Relaxed structures: V2NiSi2

In V2NiSi2, every Ni atom was replaced by Co or Pt. Each began in the structure of V2NiSi2, and the atoms and the lattice relaxed within its symmetry.

V2NiSi2 (Immm), relaxed in LDA (VASP):
{"group": "Immm", "cell": {"a": 3.533, "b": 4.874, "c": 7.055}, "sites": [["Ni", "2b", 0, 0.5, 0.5], ["Si", "4g", 0, 0.2658, 0], ["V", "4i", 0, 0, 0.3041]]}

V2NiSi2 (Immm), relaxed in HISS (our DFT code):
{"group": "Immm", "cell": {"a": 3.546, "b": 4.845, "c": 7.082}, "sites": [["Ni", "2b", 0, 0.5, 0.5], ["Si", "4g", 0, 0.2629, 0], ["V", "4i", 0, 0, 0.309]]}

V2CoSi2 (Immm), relaxed in PBEsol (our DFT code):
{"group": "Immm", "cell": {"a": 3.527, "b": 4.871, "c": 7.146}, "sites": [["Co", "2b", 0, 0.5, 0.5], ["Si", "4g", 0, 0.2652, 0], ["V", "4i", 0, 0, 0.3025]]}

V2CoSi2 (Immm), relaxed in r2SCAN+rVV10 (our DFT code):
{"group": "Immm", "cell": {"a": 3.529, "b": 4.863, "c": 7.166}, "sites": [["Co", "2b", 0, 0.5, 0.5], ["Si", "4g", 0, 0.2648, 0], ["V", "4i", 0, 0, 0.3022]]}

V2CoSi2 (Immm), relaxed in HSE06 (our DFT code):
{"group": "Immm", "cell": {"a": 3.492, "b": 4.868, "c": 7.153}, "sites": [["Co", "2b", 0, 0.5, 0.5], ["Si", "4g", 0, 0.2653, 0], ["V", "4i", 0, 0, 0.3019]]}

V2PtSi2 (Immm), relaxed in PBEsol (our DFT code):
{"group": "Immm", "cell": {"a": 3.769, "b": 5.091, "c": 7.077}, "sites": [["Pt", "2b", 0, 0.5, 0.5], ["Si", "4g", 0, 0.2771, 0], ["V", "4i", 0, 0, 0.3089]]}

V2PtSi2 (Immm), relaxed in LDA (VASP):
{"group": "Immm", "cell": {"a": 3.757, "b": 5.071, "c": 7.02}, "sites": [["Pt", "2b", 0, 0.5, 0.5], ["Si", "4g", 0, 0.2772, 0], ["V", "4i", 0, 0, 0.3091]]}

V2PtSi2 (Immm), relaxed in r2SCAN+rVV10 (our DFT code):
{"group": "Immm", "cell": {"a": 3.76, "b": 5.095, "c": 7.123}, "sites": [["Pt", "2b", 0, 0.5, 0.5], ["Si", "4g", 0, 0.2773, 0], ["V", "4i", 0, 0, 0.309]]}

V2PtSi2 (Immm), relaxed in HISS (our DFT code):
{"group": "Immm", "cell": {"a": 3.7, "b": 5.143, "c": 7.162}, "sites": [["Pt", "2b", 0, 0.5, 0.5], ["Si", "4g", 0, 0.2784, 0], ["V", "4i", 0, 0, 0.3186]]}

V2PtSi2 (Immm), relaxed in HSE06 (our DFT code):
{"group": "Immm", "cell": {"a": 3.764, "b": 5.104, "c": 7.091}, "sites": [["Pt", "2b", 0, 0.5, 0.5], ["Si", "4g", 0, 0.2757, 0], ["V", "4i", 0, 0, 0.3141]]}

V2PtSi2 (Immm), held on the lattice of V2NiSi2, relaxed in r2SCAN (our DFT code):
{"group": "Immm", "cell": {"a": 3.568, "b": 4.894, "c": 7.142}, "sites": [["Pt", "2b", 0, 0.5, 0.5], ["Si", "4g", 0, 0.2812, 0], ["V", "4i", 0, 0, 0.3045]]}

V2PtSi2 (Immm), held on the lattice of V2NiSi2, relaxed in PBEsol (our DFT code):
{"group": "Immm", "cell": {"a": 3.559, "b": 4.898, "c": 7.1}, "sites": [["Pt", "2b", 0, 0.5, 0.5], ["Si", "4g", 0, 0.2816, 0], ["V", "4i", 0, 0, 0.3043]]}

V2PtSi2 (Immm), held on the lattice of V2NiSi2, relaxed in r2SCAN+rVV10 (our DFT code):
{"group": "Immm", "cell": {"a": 3.561, "b": 4.886, "c": 7.126}, "sites": [["Pt", "2b", 0, 0.5, 0.5], ["Si", "4g", 0, 0.2813, 0], ["V", "4i", 0, 0, 0.3043]]}

V2PtSi2 (Immm), held on the lattice of V2NiSi2, relaxed in HSE06 (our DFT code):
{"group": "Immm", "cell": {"a": 3.555, "b": 4.88, "c": 7.108}, "sites": [["Pt", "2b", 0, 0.5, 0.5], ["Si", "4g", 0, 0.2812, 0], ["V", "4i", 0, 0, 0.3056]]}
